Relaxed structures: Ca3WO6

In Ca3WO6, one W atom in 4 (site 1 of 2) was replaced by V or Ta. All runs used one cell of 40 atoms, in which the atoms and the lattice relaxed.

Ca3WO6 (R-3), relaxed in r2SCAN:
{"group": "R-3", "cell": {"a": 9.358, "c": 10.969}, "sites": [["Ca", "18f", 0.0415, 0.2697, 0.2057], ["O", "18f", 0.0261, 0.1774, 0.896], ["O", "18f", 0.0275, 0.1852, 0.4039], ["W", "3a", 0, 0, 0], ["W", "3b", 0, 0, 0.5]]}

Ca3WO6 (R-3), relaxed in PBEsol:
{"group": "R-3", "cell": {"a": 9.315, "c": 10.927}, "sites": [["Ca", "18f", 0.0419, 0.2697, 0.2054], ["O", "18f", 0.0264, 0.1782, 0.8956], ["O", "18f", 0.0278, 0.1863, 0.4035], ["W", "3a", 0, 0, 0], ["W", "3b", 0, 0, 0.5]]}

Ca3WO6 (R-3), relaxed in r2SCAN+D3(BJ):
{"group": "R-3", "cell": {"a": 9.329, "c": 10.923}, "sites": [["Ca", "18f", 0.0416, 0.2699, 0.2055], ["O", "18f", 0.0263, 0.1777, 0.8958], ["O", "18f", 0.0268, 0.1853, 0.4036], ["W", "3a", 0, 0, 0], ["W", "3b", 0, 0, 0.5]]}

V substituting for W (site 1 of 2) in Ca3WO6 (R-3), 1 in 4, spin-polarized, relaxed in r2SCAN:
{"group": "R-3", "cell": {"a": 9.361, "c": 21.728}, "sites": [["Ca", "18f", 0.0405, 0.2705, 0.3975], ["Ca", "18f", 0.0416, 0.2687, 0.8992], ["O", "18f", 0.0257, 0.1774, 0.5523], ["O", "18f", 0.0261, 0.1743, 0.0506], ["O", "18f", 0.0285, 0.1853, 0.2983], ["O", "18f", 0.0285, 0.1857, 0.7986], ["V", "3a", 0, 0, 0], ["W", "3b", 0, 0, 0.5], ["W", "6c", 0, 0, 0.2494]]}

V substituting for W (site 1 of 2) in Ca3WO6 (R-3), 1 in 4, spin-polarized, relaxed in PBEsol:
{"group": "R-3", "cell": {"a": 9.315, "c": 21.64}, "sites": [["Ca", "18f", 0.0407, 0.2706, 0.3976], ["Ca", "18f", 0.0419, 0.2683, 0.8996], ["O", "18f", 0.0259, 0.1783, 0.5525], ["O", "18f", 0.0265, 0.1751, 0.0508], ["O", "18f", 0.0289, 0.1864, 0.2985], ["O", "18f", 0.0289, 0.1868, 0.7988], ["V", "3a", 0, 0, 0], ["W", "3b", 0, 0, 0.5], ["W", "6c", 0, 0, 0.2493]]}

V substituting for W (site 1 of 2) in Ca3WO6 (R-3), 1 in 4, spin-polarized, relaxed in r2SCAN+D3(BJ):
{"group": "R-3", "cell": {"a": 9.332, "c": 21.634}, "sites": [["Ca", "18f", 0.0406, 0.2708, 0.3976], ["Ca", "18f", 0.0417, 0.2689, 0.8994], ["O", "18f", 0.0258, 0.1778, 0.5524], ["O", "18f", 0.0262, 0.1746, 0.0507], ["O", "18f", 0.0279, 0.1854, 0.2984], ["O", "18f", 0.0279, 0.1859, 0.7987], ["V", "3a", 0, 0, 0], ["W", "3b", 0, 0, 0.5], ["W", "6c", 0, 0, 0.2494]]}

Ta substituting for W (site 1 of 2) in Ca3WO6 (R-3), 1 in 4, spin-polarized, relaxed in r2SCAN:
{"group": "R-3", "cell": {"a": 9.388, "c": 22.009}, "sites": [["Ca", "18f", 0.0407, 0.2691, 0.3972], ["Ca", "18f", 0.041, 0.2692, 0.8969], ["O", "18f", 0.0248, 0.1763, 0.5517], ["O", "18f", 0.0272, 0.1812, 0.0543], ["O", "18f", 0.0277, 0.1845, 0.7979], ["O", "18f", 0.0287, 0.1851, 0.298], ["Ta", "3a", 0, 0, 0], ["W", "3b", 0, 0, 0.5], ["W", "6c", 0, 0, 0.25]]}

Ta substituting for W (site 1 of 2) in Ca3WO6 (R-3), 1 in 4, spin-polarized, relaxed in PBEsol:
{"group": "R-3", "cell": {"a": 9.341, "c": 21.933}, "sites": [["Ca", "18f", 0.0408, 0.269, 0.3972], ["Ca", "18f", 0.0413, 0.2686, 0.8972], ["O", "18f", 0.025, 0.1772, 0.552], ["O", "18f", 0.0274, 0.1821, 0.0545], ["O", "18f", 0.0281, 0.1855, 0.798], ["O", "18f", 0.0291, 0.1861, 0.2982], ["Ta", "3a", 0, 0, 0], ["W", "3b", 0, 0, 0.5], ["W", "6c", 0, 0, 0.2499]]}

Ta substituting for W (site 1 of 2) in Ca3WO6 (R-3), 1 in 4, spin-polarized, relaxed in r2SCAN+D3(BJ):
{"group": "R-3", "cell": {"a": 9.36, "c": 21.911}, "sites": [["Ca", "18f", 0.041, 0.2693, 0.3973], ["Ca", "18f", 0.0413, 0.2697, 0.897], ["O", "18f", 0.025, 0.1767, 0.5519], ["O", "18f", 0.0271, 0.1846, 0.798], ["O", "18f", 0.0272, 0.1814, 0.0544], ["O", "18f", 0.0281, 0.1852, 0.2982], ["Ta", "3a", 0, 0, 0], ["W", "3b", 0, 0, 0.5], ["W", "6c", 0, 0, 0.2501]]}
